Trigonal In2Ga2PSb3 from first principles

The starting structure is that of InSb (Fm-3m), with 1/2 of the In replaced by Ga and 1/4 of the Sb replaced by P in one ordered arrangement.

We optimised the atoms and lattice with plane-wave r2SCAN, keeping the symmetry. For comparison we relaxed it with the hybrid HSE06, PBEsol and the machine-learned potential SevenNet-0.

Computing times, on virtual CPUs of a shared AMD EPYC server
Method | k-points | One run
r2SCAN | 10×10×10 | 2.6 min on 1 CPU
PBEsol | 10×10×10 | 93 s on 1 CPU
r2SCAN+D3(BJ)-ATM | 10×10×10 | 71 s on 1 CPU
HSE06 | 8×8×8 | 55 s on 16 CPUs
HSE12s | 8×8×8 | 65 s on 16 CPUs
SevenNet-0 | n/a | under 1 s on 1 CPU
One run is the wall time to compute the 8-atom cell from scratch, at fixed geometry with those k-points, plus any analysis of its bands, orbitals and charges, which differs between methods.

The formation energy's elemental references include orthorhombic P. HSE06 tends to make a metal's bands too wide and its moments too large, so a GGA is often nearer to measurement. The density of states is a broadened average over interpolated bands, and can be 20% or more from the value at the Fermi level itself.

The crystal is trigonal, R-3m (No. 166, hexagonal axes), with a = 4.001 Å, c = 41.589 Å. Its sites are P 3a (0, 0, 0); Ga 6c (0, 0, 0.1245); In 6c (0, 0, 0.3695); Sb 6c (0, 0, 0.2468), 3b (0, 0, 1/2).

Property | Method and value
Formation energy (eV/atom) | r2SCAN gives −0.008, HSE06 gives 0.017, PBEsol gives 0.003, SevenNet-0 gives −0.011
Volume per atom (Å³) | r2SCAN gives 24.03, HSE06 gives 23.92, PBEsol gives 23.46, SevenNet-0 gives 24.59
Bulk modulus (GPa) | r2SCAN gives 63, PBEsol gives 65, SevenNet-0 gives 47
Density of states at E_F (states/eV per atom) | r2SCAN gives 0.49, HSE06 gives 0.41, PBEsol gives 0.50
Shear modulus (GPa) | r2SCAN gives 26, SevenNet-0 gives 15
Debye temperature from elasticity (K) | r2SCAN gives 231, SevenNet-0 gives 176
Highest phonon at Γ (cm⁻¹) | PBEsol gives 180, SevenNet-0 gives 146

It has no band gap in r2SCAN. It has none in HSE06 or HSE12s either. With 14×14×14 k-points in place of 10×10×10, r2SCAN gives a density of states at E_F of 0.44 states/eV per atom.

At 0 K, PBEsol finds no imaginary vibration at the zone centre, though SevenNet-0 finds a vibration that is very soft or unstable.